Orthorhombic In2GaAl3Sb6 from first principles

The starting structure is that of InAlSb2 (P-4m2), with 1/3 of the In replaced by Ga in one ordered arrangement.

How was it computed?
We optimised the atoms and lattice with plane-wave r2SCAN in our DFT code, keeping the symmetry. We then ran G0W0@r2SCAN (VASP) on the result.

Computing times, on virtual CPUs of a shared AMD EPYC server
Method | k-points | One run
r2SCAN (our DFT code) | 5×5×4 | 2.3 min on 1 CPU
SOGGA11-X (VASP) | 3×3×3 | not given
HSE06 (our DFT code) | 3×3×3 | 63 s on 2 CPUs
G0W0@r2SCAN (VASP) | 2×2×2 | not given
evGW@r2SCAN (VASP) | 2×2×2 | not given
One run is the wall time to compute the 12-atom cell from scratch, at fixed geometry with those k-points, plus any analysis of its bands, orbitals and charges, which differs between methods.

The G0W0@r2SCAN gap is rough, as its basis and k-mesh aren't fully converged. Spin-orbit coupling is left out of the properties listed below, though the crystal holds Sb. For the thermal conductivity, force constants were fitted to randomly displaced supercells, with k-meshes of their own, for the phonons' Boltzmann equation with three-phonon, four-phonon and isotope scattering. The crystal is perfect, ordered and at its 0 K volume, and conduction and scattering by electrons are left out. With r2SCAN or PBEsol, half of about 90 measured crystals came within a fifth and nine in ten within a factor of 2, not counting the softest and most anharmonic, for which no value is given. A random alloy can conduct several times less than an ordered one, and tens of times less if its masses differ widely. A learned potential lacks long-range dipole forces, and is typically 10 to 25% from DFT.

What does the calculation predict?
Method | Band gap (eV) | Formation energy (eV/atom) | Volume per atom (Å³) | Mean lattice thermal conductivity at 300 K (W/(m K))
r2SCAN | 0.88 | −0.246 | 31.13 | 16.3
G0W0@r2SCAN | 1.23 | n/a | n/a | n/a

In r2SCAN the valence edge is mainly Sb p. evGW@r2SCAN tends to overestimate gaps. The self-consistent evGW@r2SCAN in the program VASP gives a band gap of 1.29 eV. SOGGA11-X typically makes a semiconductor's gap 1.6 eV too wide. The hybrid SOGGA11-X in the program VASP disagrees on the band gap, giving 2.58 eV. LDA in the program GPAW disagrees on the band gap, giving 0.33 eV.

What is known of its stability?
At 0 K, r2SCAN finds no imaginary vibration at the zone centre.

Where are the atoms?
The crystal is orthorhombic (C222). Its primitive cell in fractional coordinates:
a, b, c = 9.95, 9.95, 6.288 Å; α, β, γ = 90°, 90°, 143.12°
Al 0.3361 0.6639 0
Al 0.6639 0.3361 0
Al 0 0 0
Ga 0.5 0.5 0.5
In 0.1664 0.8336 0.5
In 0.8336 0.1664 0.5
Sb 0 0.5 0.2277
Sb 0.5 0 0.7723
Sb 0.3386 0.1792 0.2451
Sb 0.8208 0.6614 0.7549
Sb 0.6614 0.8208 0.2451
Sb 0.1792 0.3386 0.7549